Relaxed structures: Co9Se8

In Co9Se8, every Co atom was replaced by Mn, Fe, Cu or Zn. Each began in the structure of Co9Se8, and the atoms and the lattice relaxed within its symmetry.

Co9Se8 (Fm-3m), relaxed in PBEsol (VASP):
{"group": "Fm-3m", "cell": {"a": 10.157}, "sites": [["Co", "4a", 0, 0, 0], ["Co", "32f", 0.1233, 0.1233, 0.3767], ["Se", "8c", 0.25, 0.25, 0.25], ["Se", "24e", 0, 0, 0.2351]]}

Zn9Se8 (Fm-3m), held on the lattice of Co9Se8, relaxed in PBEsol (VASP):
{"group": "Fm-3m", "cell": {"a": 10.157}, "sites": [["Se", "8c", 0.25, 0.25, 0.25], ["Se", "24e", 0, 0, 0.2242], ["Zn", "4a", 0, 0, 0], ["Zn", "32f", 0.1235, 0.1235, 0.3765]]}
